Relaxed structures: V3S4Se2

A uniaxial stress strained V3S4Se2 along [11-20]. Positive strain is tensile. Indices refer to the conventional cell of the ordered crystal (P-3m1). The atoms and the rest of the lattice relaxed, so that the only stress is the imposed one.

V3S4Se2 (P-3m1), +0.5% uniaxial strain along [11-20], spin-polarized, relaxed in PBE+D3(BJ) (GPAW):
{"group": "C2/m", "cell": {"a": 5.543, "b": 3.217, "c": 17.22, "beta": 90.12}, "sites": [["S", "4i", 0.1666, 0.5, 0.9243], ["S", "4i", 0.1668, 0.5, 0.5842], ["Se", "4i", 0.1669, 0.5, 0.2532], ["V", "2c", 0, 0, 0.5], ["V", "4i", 0.0001, 0, 0.1577]]}

V3S4Se2 (P-3m1), +1% uniaxial strain along [11-20], spin-polarized, relaxed in PBE+D3(BJ) (GPAW):
{"group": "C2/m", "cell": {"a": 5.541, "b": 3.233, "c": 17.19, "beta": 90.23}, "sites": [["S", "4i", 0.1666, 0.5, 0.9242], ["S", "4i", 0.1669, 0.5, 0.5841], ["Se", "4i", 0.1673, 0.5, 0.2534], ["V", "2c", 0, 0, 0.5], ["V", "4i", 0.0002, 0, 0.1578]]}

V3S4Se2 (P-3m1), +1.5% uniaxial strain along [11-20], spin-polarized, relaxed in PBE+D3(BJ) (GPAW):
{"group": "C2/m", "cell": {"a": 5.539, "b": 3.249, "c": 17.16, "beta": 90.35}, "sites": [["S", "4i", 0.1666, 0.5, 0.9241], ["S", "4i", 0.167, 0.5, 0.5841], ["Se", "4i", 0.1676, 0.5, 0.2535], ["V", "2c", 0, 0, 0.5], ["V", "4i", 0.0004, 0, 0.1579]]}

V3S4Se2 (P-3m1), +1.5% uniaxial strain along [11-20], other dimensions held, spin-polarized, relaxed in PBE+D3(BJ) (GPAW):
{"group": "C2/m", "cell": {"a": 5.544, "b": 3.249, "c": 17.248, "beta": 90.0}, "sites": [["S", "4i", 0.1655, 0.5, 0.0762], ["S", "4i", 0.1657, 0.5, 0.4163], ["Se", "4i", 0.1657, 0.5, 0.7471], ["V", "2c", 0, 0, 0.5], ["V", "4i", 0, 0, 0.8422]]}
